Ru5Al2In (Cmmm)

This crystal was built from Ni5Al3 (Cmmm) by replacing 33.3% of the Al by In in an ordered pattern, then replacing Ni by Ru.

The geometry is from r2SCAN (VASP, 450 eV cutoff) under symmetry constraints. Values from PBEsol (VASP) and the machine-learned potential PET-OMat-S follow a separate relaxation.

Computing times, on virtual CPUs of a shared AMD EPYC server
Method | k-points | One run
r2SCAN (VASP) | 7×7×10 | not given
r2SCAN (GPAW) | 7×7×10 | 9.8 min on 8 CPUs
PBEsol (VASP) | 7×7×10 | not given
MGGAC (VASP) | 7×7×10 | not given
PET-OMat-S | n/a | under 1 s on 1 CPU
PBEsol+DMFT (w2dynamics) | 8×8×8 | not given
One run is the wall time to compute the 8-atom cell from scratch, at fixed geometry with those k-points, plus any analysis of its bands, orbitals and charges, which differs between methods. DMFT's k-points and times are for primitive cells, which can have fewer atoms, and one run covers its bands and all the iterations of its loop.

The cell's proportions changed by 31% as it relaxed. r2SCAN tends to overstate a metal's moments. The density of states is a broadened average over interpolated bands, and can be 20% or more from the value at the Fermi level itself. The spins were started parallel, and another order may lie lower.

{"space_group": "Cmmm (No. 65)", "abc_angstrom": [6.14, 8.676, 4.328], "angles": [90, 90, 90], "sites": [["In", "2b", 0, 0.5, 0], ["Al", "4j", 0, 0.2478, 0.5], ["Ru", "2a", 0, 0, 0], ["Ru", "4e", 0.25, 0.25, 0], ["Ru", "4h", 0.2402, 0, 0.5]]}

Property | r2SCAN | PBEsol | PET-OMat-S
Formation energy (eV/atom) | −0.224 | −0.117 | −0.118
Spin moment per atom (μB) | 0.28 | 0.25 | n/a
Volume per atom (Å³) | 14.41 | 14.19 | 14.68
Bulk modulus (GPa) | n/a | n/a | 203
Density of states at E_F (states/eV per atom) | 0.53 | 0.67 | n/a

It has no band gap in r2SCAN, and the states at the Fermi level are mainly Ru d. Dynamical mean-field theory (PBEsol+DMFT in w2dynamics; U = 4.7 eV and J = 0.62 eV on Ru d) describes the paramagnet at 600 K. Such results depend on U and J. The paramagnet is a bad metal, in which d electrons of Ru scatter too strongly to form quasiparticles, so it has no mass enhancement. It has unscreened d moments of up to 1.3 μB.

At 0 K, PET-OMat-S finds no imaginary vibration in a supercell of 64 atoms.